Monoclinic BaSr2V2O6 from first principles

The starting structure is that of Sr3Fe2O6 (I4/mmm), with Fe replaced by V, and the Sr on one of its sites replaced by Ba.

Method
VASP relaxed the atoms and the lattice in PBE+U, with PBE PAW potentials (O, V_pv, Sr_sv, Ba_sv_GW), a 520 eV cutoff, Gaussian smearing of 0.05 eV, U = 3.25 eV on V d and 6×6×6 k-points along the computed cell's own vectors. r2SCAN was run once at that geometry, with no U, from the same starting spins. The spins are collinear and spin–orbit coupling is left out, so no moment has an orbital part. An atom's moment is the part within a sphere round it, so the atoms' moments needn't add up to the cell's. In a test, such moments on V to Ni lay typically 0.2 to 0.4 μB from measured ordered moments. In a test, a search of spin orders like the one below ended with antiparallel spins for three in four known antiferromagnets, and with parallel ones for seven in eight ferromagnets.

Computing times, on virtual CPUs of a shared server
Method | k-points | Work | Runs | Total CPU time
PBE+U (VASP) | 6×6×6 | 1 cell of 11 atoms, relaxed | 22 | 19 h
r2SCAN (VASP) | 6×6×6 | 1 cell of 11 atoms, fixed geometry | 1 | 2.1 h
A total includes any relaxation, mostly from another method's geometry, and further runs for band edges, spin states, other properties or references, whose cells and meshes can differ.

The PBE+U formation energy is against the pure elements, each relaxed by the same method but with no U on V. It includes the fitted corrections of Wang et al. (2021) that the Materials Project uses: −0.687 eV for each O and −1.700 eV for each V. In a test on known compounds, such values lay typically 0.05 eV per atom from measured enthalpies, and over 0.18 in one case of ten. It doesn't show whether the crystal is stable against other compounds.

Structure
The crystal is monoclinic, C2/m (No. 12), with a = 21.270 Å, b = 3.911 Å, c = 4.111 Å, β = 101.1°. These and the sites are of the conventional cell, and the computed one has 11 atoms.

Element | Site | Position | Spin moment in PBE+U (μB) | Spin moment in r2SCAN (μB)
O | 4i | 0.6988, 0, 0.1783 | 0.01 | 0.02
O | 4i | 0.4041, 0, 0.4155 | 0.00 | 0.01
O | 4i | 0.0856, 0, 0.0776 | −0.01 | −0.01
V | 4i | 0.6066, 0, 0.1131 | 1.82 | 1.71
Sr | 4i | 0.1836, 0, 0.7046 | 0.01 | 0.01
Ba | 2c | 0, 0, 1/2 | 0.01 | 0.01

Results
Net spin moment of the 11-atom cell: PBE+U gives 4.00 μB, r2SCAN gives 3.84 μB
Formation energy: PBE+U gives −2.812 eV/atom
Volume: PBE+U gives 15.25 Å³ per atom

In PBE+U the state given has parallel spins, and a gap at the computed k-points. Its spins started with sizes of 3 μB on V. The crystal was first relaxed from a start with parallel spins, and two other patterns of signs were then tried at that geometry. The first state was taken further. The nearest other had antiparallel spins that cancel, and lay within 1 meV per atom of V of it, above or below. So small a difference leaves the true order open. While the symmetry was kept, the lowest of these states had partly filled d levels and no gap. So it was relaxed again with no symmetry, which lets the d orbitals fill otherwise. That lowered it by 76 meV per atom, and gave the structure and values here. The orders weren't compared again. Any distortions of under 0.02 Å were then averaged out. The crystal started in the space group I4/mmm and ended in C2/m. That change may belong to this one state at 0 K, and need not be seen in a sample.